Relaxed structures: TiPdGe

In TiPdGe, one Ge atom in 9 (next to 6 Pd and 3 Ti) was replaced by Sn or Sb. All runs used one cell of 27 atoms, in which the atoms and the lattice relaxed.

Sn substituting for Ge (next to 6 Pd and 3 Ti) in TiPdGe (P-62m), 1 in 9, relaxed in r2SCAN (VASP):
{"group": "R3m", "cell": {"a": 11.478, "c": 11.29}, "sites": [["Ge", "3a", 0, 0, 0.3353], ["Ge", "3a", 0, 0, 0.6656], ["Ge", "18c", 0.0011, 0.3342, 0.1671], ["Pd", "9b", 0.1723, 0.0862, 0.5018], ["Pd", "9b", 0.1762, 0.0881, 0.1733], ["Pd", "9b", 0.1776, 0.0888, 0.8233], ["Sn", "3a", 0, 0, 0.9977], ["Ti", "9b", 0.0493, 0.5247, 0.668], ["Ti", "9b", 0.0553, 0.5276, 0.334], ["Ti", "9b", 0.0599, 0.5299, 0.9992]]}

Sn substituting for Ge (next to 6 Pd and 3 Ti) in TiPdGe (P-62m), 1 in 9, relaxed in PBEsol (VASP):
{"group": "R3m", "cell": {"a": 11.405, "c": 11.187}, "sites": [["Ge", "3a", 0, 0, 0.3355], ["Ge", "3a", 0, 0, 0.6654], ["Ge", "18c", 0.0011, 0.3342, 0.167], ["Pd", "9b", 0.1717, 0.0858, 0.5018], ["Pd", "9b", 0.1754, 0.0877, 0.1735], ["Pd", "9b", 0.1766, 0.0883, 0.8235], ["Sn", "3a", 0, 0, 0.998], ["Ti", "9b", 0.0498, 0.5249, 0.6678], ["Ti", "9b", 0.0549, 0.5275, 0.334], ["Ti", "9b", 0.0598, 0.5299, 0.9991]]}

Sb substituting for Ge (next to 6 Pd and 3 Ti) in TiPdGe (P-62m), 1 in 9, relaxed in r2SCAN (VASP):
{"group": "R3m", "cell": {"a": 11.464, "c": 11.322}, "sites": [["Ge", "3a", 0, 0, 0.3361], ["Ge", "3a", 0, 0, 0.6649], ["Ge", "18c", 0.0011, 0.3339, 0.1668], ["Pd", "9b", 0.1728, 0.0864, 0.5013], ["Pd", "9b", 0.176, 0.088, 0.1744], ["Pd", "9b", 0.1775, 0.0887, 0.8236], ["Sb", "3a", 0, 0, 0.9984], ["Ti", "9b", 0.0513, 0.5257, 0.6676], ["Ti", "9b", 0.0569, 0.5284, 0.3333], ["Ti", "9b", 0.059, 0.5295, 0.9996]]}

Sb substituting for Ge (next to 6 Pd and 3 Ti) in TiPdGe (P-62m), 1 in 9, relaxed in PBEsol (VASP):
{"group": "R3m", "cell": {"a": 11.395, "c": 11.21}, "sites": [["Ge", "3a", 0, 0, 0.3363], ["Ge", "3a", 0, 0, 0.6648], ["Ge", "18c", 0.0011, 0.3339, 0.1668], ["Pd", "9b", 0.1722, 0.0861, 0.5014], ["Pd", "9b", 0.1752, 0.0876, 0.1743], ["Pd", "9b", 0.1768, 0.0884, 0.8239], ["Sb", "3a", 0, 0, 0.9984], ["Ti", "9b", 0.0518, 0.5259, 0.6674], ["Ti", "9b", 0.0563, 0.5282, 0.3334], ["Ti", "9b", 0.0591, 0.5296, 0.9996]]}
